Relaxed structures: Cu3N

One point defect at a time was put into Cu3N: N vacancy; Cu vacancy; F interstitial. The perfect cell has 32 atoms. Its lattice was held, and the atoms relaxed.

A neutral N vacancy in Cu3N (Pm-3m), 32-atom cell, relaxed in r2SCAN (VASP):
{"group": "Pm-3m", "cell": {"a": 7.59}, "sites": [["Cu", "6e", 0, 0, 0.235], ["Cu", "6f", 0.25, 0.5, 0.5], ["Cu", "12h", 0, 0.2488, 0.5], ["N", "1b", 0.5, 0.5, 0.5], ["N", "3c", 0, 0.5, 0.5], ["N", "3d", 0, 0, 0.5]]}

A neutral N vacancy in Cu3N (Pm-3m), 32-atom cell, relaxed in PBEsol (GPAW):
{"group": "Pm-3m", "cell": {"a": 7.572}, "sites": [["Cu", "6e", 0, 0, 0.2355], ["Cu", "6f", 0.25, 0.5, 0.5], ["Cu", "12h", 0, 0.2487, 0.5], ["N", "1b", 0.5, 0.5, 0.5], ["N", "3c", 0, 0.5, 0.5], ["N", "3d", 0, 0, 0.5]]}

A neutral Cu vacancy in Cu3N (Pm-3m), 32-atom cell, relaxed in r2SCAN (VASP):
{"group": "P4/mmm", "cell": {"a": 7.59, "c": 7.59}, "sites": [["Cu", "1b", 0, 0, 0.5], ["Cu", "1c", 0.5, 0.5, 0], ["Cu", "1d", 0.5, 0.5, 0.5], ["Cu", "2e", 0, 0.5, 0.5], ["Cu", "2f", 0, 0.5, 0], ["Cu", "8s", 0, 0.2469, 0.2419], ["Cu", "8t", 0.2496, 0.5, 0.2499], ["N", "2g", 0, 0, 0.2526], ["N", "2h", 0.5, 0.5, 0.2501], ["N", "4i", 0, 0.5, 0.2496]]}

A neutral Cu vacancy in Cu3N (Pm-3m), 32-atom cell, relaxed in PBEsol (GPAW):
{"group": "P4/mmm", "cell": {"a": 7.572, "c": 7.572}, "sites": [["Cu", "1b", 0, 0, 0.5], ["Cu", "1c", 0.5, 0.5, 0], ["Cu", "1d", 0.5, 0.5, 0.5], ["Cu", "2e", 0, 0.5, 0.5], ["Cu", "2f", 0, 0.5, 0], ["Cu", "8s", 0, 0.2469, 0.2423], ["Cu", "8t", 0.2496, 0.5, 0.2497], ["N", "2g", 0, 0, 0.2516], ["N", "2h", 0.5, 0.5, 0.2501], ["N", "4i", 0, 0.5, 0.2498]]}

A neutral F interstitial in Cu3N (Pm-3m), 32-atom cell, relaxed in r2SCAN (VASP):
{"group": "Pm-3m", "cell": {"a": 7.59}, "sites": [["Cu", "12i", 0, 0.2529, 0.2529], ["Cu", "12j", 0.2512, 0.2512, 0.5], ["F", "1a", 0, 0, 0], ["N", "8g", 0.2502, 0.2502, 0.2502]]}

A neutral F interstitial in Cu3N (Pm-3m), 32-atom cell, relaxed in PBEsol (GPAW):
{"group": "Pm-3m", "cell": {"a": 7.572}, "sites": [["Cu", "12i", 0, 0.2531, 0.2531], ["Cu", "12j", 0.2516, 0.2516, 0.5], ["F", "1a", 0, 0, 0], ["N", "8g", 0.2501, 0.2501, 0.2501]]}
